ReMn2O6 (P42/mnm)

The starting structure is that of ReCr2O6 (P42/mnm), with Cr replaced by Mn.

VASP relaxed the atoms and the lattice in PBE+U, with PBE PAW potentials (O, Mn_pv, Re), a 520 eV cutoff, Gaussian smearing of 0.05 eV, U = 3.9 eV on Mn d and 5×5×3 k-points along the computed cell's own vectors. r2SCAN was run once at that geometry, with no U, from the same starting spins. The spins are collinear and spin–orbit coupling is left out, so no moment has an orbital part. An atom's moment is the part within a sphere round it, so the atoms' moments needn't add up to the cell's. In a test, such moments on V to Ni lay typically 0.2 to 0.4 μB from measured ordered moments. In a test, a search of spin orders like the one below ended with antiparallel spins for three in four known antiferromagnets, and with parallel ones for seven in eight ferromagnets.

Computing times, on virtual CPUs of a shared Intel Xeon server
Method | k-points | Work | Runs | Total CPU time
PBE+U (VASP) | 5×5×3 | 1 cell of 18 atoms, relaxed | 5 | 54 min
r2SCAN (VASP) | 5×5×3 | 1 cell of 18 atoms, fixed geometry | 1 | 17 min
A total includes any relaxation, mostly from another method's geometry, and further runs for band edges, spin states, other properties or references, whose cells and meshes can differ.

A machine-learned potential finds that the relaxed structure, once disturbed, distorts and gains about 10 meV per atom or more. In a metal, r2SCAN tends to overstate moments. The PBE+U formation energy is against the pure elements, each relaxed by the same method but with no U on Mn. It includes the fitted corrections of Wang et al. (2021) that the Materials Project uses: −0.687 eV for each O and −1.668 eV for each Mn. In a test on known compounds, such values lay typically 0.05 eV per atom from measured enthalpies, and over 0.18 in one case of ten. It doesn't show whether the crystal is stable against other compounds.

The crystal is tetragonal, P42/mnm (No. 136), with a = 4.666 Å, c = 9.358 Å. These and the sites are of the conventional cell, and the computed one has 18 atoms.

Element | Site | Position | Spin moment in PBE+U (μB) | Spin moment in r2SCAN (μB)
O | 8j | 0.3052, 0.3052, 0.3471 | −0.03 | 0.01
O | 4f | 0.2868, 0.2868, 0 | −0.02 | −0.01
Mn | 4e | 0, 0, 0.3367 | 4.21 | 4.00
Re | 2a | 0, 0, 0 | 0.48 | 0.70

Property | Method and value
Net spin moment of the 18-atom cell | PBE+U gives 18.00 μB, r2SCAN gives 18.00 μB
Formation energy | PBE+U gives −2.011 eV/atom
Volume | PBE+U gives 11.32 Å³ per atom

In PBE+U the state given has parallel spins, and no gap or one of under 0.1 eV. Its spins started with sizes of 5 μB on Mn and 1 μB on Re. The crystal was first relaxed from a start with parallel spins, and two other patterns of signs were then tried at that geometry. The first state is the one given. The nearest other had antiparallel spins that cancel, and lay 40 meV per atom of Mn or Re above it. An order that wasn't tried may lie lower. The relaxation kept the symmetry of the atoms and their starting spins. Any distortions of under 0.02 Å were then averaged out.